Relaxed structures: Sr2HfSnO6

In Sr2HfSnO6, every Sr atom was replaced by Ca, Cd or Pb. Each began in the structure of Sr2HfSnO6, and the atoms and the lattice relaxed within its symmetry.

Ca2HfSnO6 (P4/mmm), unstable to distortion according to a learned potential, relaxed in PBE (Quantum ESPRESSO):
{"group": "P4/mmm", "cell": {"a": 4.096, "c": 8.132}, "sites": [["Ca", "2h", 0.5, 0.5, 0.2539], ["Hf", "1a", 0, 0, 0], ["O", "2e", 0, 0.5, 0.5], ["O", "2f", 0, 0.5, 0], ["O", "2g", 0, 0, 0.2518], ["Sn", "1b", 0, 0, 0.5]]}

Cd2HfSnO6 (P4/mmm), held on the lattice of Sr2HfSnO6, relaxed in PBE (Quantum ESPRESSO):
{"group": "P4/mmm", "cell": {"a": 4.137, "c": 8.213}, "sites": [["Cd", "2h", 0.5, 0.5, 0.2557], ["Hf", "1a", 0, 0, 0], ["O", "2e", 0, 0.5, 0.5], ["O", "2f", 0, 0.5, 0], ["O", "2g", 0, 0, 0.2524], ["Sn", "1b", 0, 0, 0.5]]}
